Relaxed structures: ScInAl2N4

In ScInAl2N4, every In atom was replaced by Ga or Y. Each began in the structure of ScInAl2N4, and the atoms and the lattice relaxed within its symmetry.

ScInAl2N4 (R3m), relaxed in RPBE (VASP):
{"group": "R3m", "cell": {"a": 3.103, "c": 30.453}, "sites": [["Al", "3a", 0, 0, 0.2461], ["Al", "3a", 0, 0, 0.5023], ["In", "3a", 0, 0, 0.9979], ["N", "3a", 0, 0, 0.1315], ["N", "3a", 0, 0, 0.3782], ["N", "3a", 0, 0, 0.6157], ["N", "3a", 0, 0, 0.874], ["Sc", "3a", 0, 0, 0.7543]]}

ScYAl2N4 (R3m), relaxed in RPBE (VASP):
{"group": "R3m", "cell": {"a": 3.148, "c": 30.725}, "sites": [["Al", "3a", 0, 0, 0.4976], ["Al", "3a", 0, 0, 0.7547], ["N", "3a", 0, 0, 0.1264], ["N", "3a", 0, 0, 0.3849], ["N", "3a", 0, 0, 0.6211], ["N", "3a", 0, 0, 0.868], ["Sc", "3a", 0, 0, 0.2444], ["Y", "3a", 0, 0, 0.0029]]}
